Relaxed structures: Al2SnI6

In Al2SnI6, a fraction x of the I atoms was replaced by Br. Every composition used one cell of 9 atoms with 6 of these sites, and the atoms and the lattice relaxed.

Al2SnI4Br2 (P1), relaxed in rev-vdW-DF2 (VASP):
9
Lattice="3.7481 2.2792 7.8551 -3.3641 2.2199 7.6907 0.141 -3.9802 7.6332" pbc="T T T"
I -1.081 -1.814 8.428
Br 2.608 0.31 8.862
I -1.011 2.3 8.959
Br -2.088 0.11 12.065
I 1.547 2.315 12.146
I 1.413 -1.778 12.392
Sn 0.227 0.369 14.341
Al 0.391 4.404 15.676
Al 0.6 0.479 20.814

Al2SnI4Br2 (P1), relaxed in r2SCAN+D3(BJ) (VASP):
9
Lattice="3.8823 2.3971 8.1371 -3.1479 2.2953 7.8176 0.2785 -3.8904 7.7583" pbc="T T T"
I -0.947 -1.711 8.374
Br 2.745 0.486 9.16
I -0.878 2.475 9.194
Br -1.773 0.173 12.23
I 1.798 2.469 12.437
I 1.685 -1.645 12.895
Sn 0.509 0.557 14.666
Al 0.764 4.58 16.067
Al 1.12 0.703 21.329

Al2SnI2Br4 (P1), relaxed in rev-vdW-DF2 (VASP):
9
Lattice="3.6284 2.1662 7.6799 -3.3853 2.0881 7.5871 0.0546 -3.8577 7.5272" pbc="T T T"
Al 3.581 2.072 7.822
Br -1.108 -1.921 8.311
I -0.974 2.13 8.669
Br 2.551 0.229 8.869
Br 1.321 2.3 11.874
I 1.216 -1.74 12.046
Br -2.194 0.139 12.057
Sn 0.142 0.339 14.1
Al 0.354 0.297 20.443

Al2SnI2Br4 (P1), relaxed in r2SCAN+D3(BJ) (VASP):
9
Lattice="3.7802 2.4359 7.9858 -3.1922 2.2322 7.7639 0.1201 -3.6085 7.5913" pbc="T T T"
Br -1.051 -1.725 8.168
I -0.842 2.391 8.944
Br 2.726 0.527 9.224
Br 1.58 2.704 12.152
Br -1.978 0.448 12.292
I 1.425 -1.337 12.54
Sn 0.343 0.784 14.436
Al 0.575 4.495 15.861
Al 0.808 0.866 20.956

Al2SnIBr5 (P1), relaxed in rev-vdW-DF2 (VASP):
9
Lattice="3.5775 2.2258 7.6393 -3.2746 2.1517 7.5174 0.0876 -3.7547 7.4105" pbc="T T T"
Al -3.214 2.11 7.694
Br -1.056 -1.775 8.155
Br -1.049 2.324 8.682
Br 2.482 0.355 8.755
Br -2.042 0.213 11.705
Br 1.343 2.307 11.829
I 1.242 -1.706 12.028
Sn 0.153 0.457 13.968
Al 0.519 0.503 20.248

Al2SnIBr5 (P1), relaxed in r2SCAN+D3(BJ) (VASP):
9
Lattice="3.7533 2.3985 7.975 -2.9883 2.2587 7.6558 0.2597 -3.5882 7.5242" pbc="T T T"
Al -2.916 2.169 7.808
Br -0.905 -1.629 8.057
Br -0.862 2.536 8.919
Br 2.667 0.567 9.129
Br -1.645 0.4 11.89
Br 1.727 2.566 12.16
I 1.588 -1.475 12.597
Sn 0.501 0.77 14.325
Al 1.195 0.88 20.808

Al2SnBr6 (R3), relaxed in rev-vdW-DF2 (VASP):
{"group": "R3", "cell": {"a": 6.781, "c": 22.243}, "sites": [["Al", "3a", 0, 0, 0.1042], ["Al", "3a", 0, 0, 0.9922], ["Br", "9b", 0.0012, 0.3402, 0.6211], ["Br", "9b", 0.0076, 0.674, 0.1417], ["Sn", "3a", 0, 0, 0.3813]]}

Al2SnBr6 (R3), relaxed in r2SCAN+D3(BJ) (VASP):
{"group": "R3", "cell": {"a": 6.773, "c": 22.363}, "sites": [["Al", "3a", 0, 0, 0.1037], ["Al", "3a", 0, 0, 0.9926], ["Br", "9b", 0.0007, 0.6548, 0.8076], ["Br", "9b", 0.0021, 0.3454, 0.6219], ["Sn", "3a", 0, 0, 0.3813]]}
